Crystal record: K2MnNiF7 (Imma)

The starting structure is that of Na2NiVF7 (Imma), with V replaced by Mn, and Na replaced by K.

Method
VASP relaxed the atoms and the lattice in PBE+U, with PBE PAW potentials (F, K_sv, Mn_pv, Ni_pv), a 520 eV cutoff, Gaussian smearing of 0.05 eV, U = 3.9 eV on Mn d, U = 6.2 eV on Ni d and 4×4×4 k-points along the computed cell's own vectors. r2SCAN was run once at that geometry, with no U, from the same starting spins. The spins are collinear and spin–orbit coupling is left out, so no moment has an orbital part. An atom's moment is the part within a sphere round it, so the atoms' moments needn't add up to the cell's. In a test, such moments on V to Ni lay typically 0.2 to 0.4 μB from measured ordered moments. In a test, a search of spin orders like the one below ended with antiparallel spins for three in four known antiferromagnets, and with parallel ones for seven in eight ferromagnets.

Computing times, on virtual CPUs of a shared Intel Xeon server
Method | k-points | Work | Runs | Total CPU time
PBE+U (VASP) | 4×4×4 | 1 cell of 22 atoms, relaxed | 12 | 16 h
r2SCAN (VASP) | 4×4×4 | 1 cell of 22 atoms, fixed geometry | 1 | 2.1 h
A total includes any relaxation, mostly from another method's geometry, and further runs for band edges, spin states, other properties or references, whose cells and meshes can differ.

The PBE+U formation energy is against the pure elements, each relaxed by the same method but with no U on Mn or Ni. It includes the fitted corrections of Wang et al. (2021) that the Materials Project uses: −0.462 eV for each F, −1.668 eV for each Mn and −2.541 eV for each Ni. In a test on known compounds, such values lay typically 0.05 eV per atom from measured enthalpies, and over 0.18 in one case of ten. It doesn't show whether the crystal is stable against other compounds.

Structure
The crystal is orthorhombic, Imma (No. 74), with a = 7.666 Å, b = 10.729 Å, c = 7.980 Å. These and the sites are of the conventional cell, and the computed one has 22 atoms.

Element | Site | Position | Spin moment in PBE+U (μB) | Spin moment in r2SCAN (μB)
F | 4e | 0, 1/4, 0.1553 | −0.04 | −0.07
F | 8h | 0, 0.0848, 0.7035 | −0.01 | 0.00
F | 16j | 0.3071, 0.1169, 0.0739 | 0.01 | 0.01
K | 4d | 1/4, 1/4, 3/4 | 0.00 | 0.00
K | 4a | 0, 0, 0 | 0.00 | 0.00
Mn | 4b | 0, 0, 1/2 | 3.81 | 3.73
Ni | 4c | 1/4, 1/4, 1/4 | −1.84 | −1.77

Results
Net spin moment of the 22-atom cell: PBE+U gives 4.00 μB, r2SCAN gives 4.00 μB
Formation energy: PBE+U gives −2.816 eV/atom
Volume: PBE+U gives 14.92 Å³ per atom

In PBE+U the state given has antiparallel spins that don't cancel, and a gap at the computed k-points. Its spins started with sizes of 5 μB on Mn and 1 μB on Ni. The crystal was first relaxed from a start with parallel spins, and two other patterns of signs were then tried at that geometry. The lower lay 10 meV per atom of Mn or Ni below the first state, so it was relaxed in its turn and is the one given. The first had parallel spins, with a net moment of 12.00 μB for this cell. So small a difference leaves the true order open. The relaxation kept the symmetry of the atoms and their starting spins. Any distortions of under 0.02 Å were then averaged out.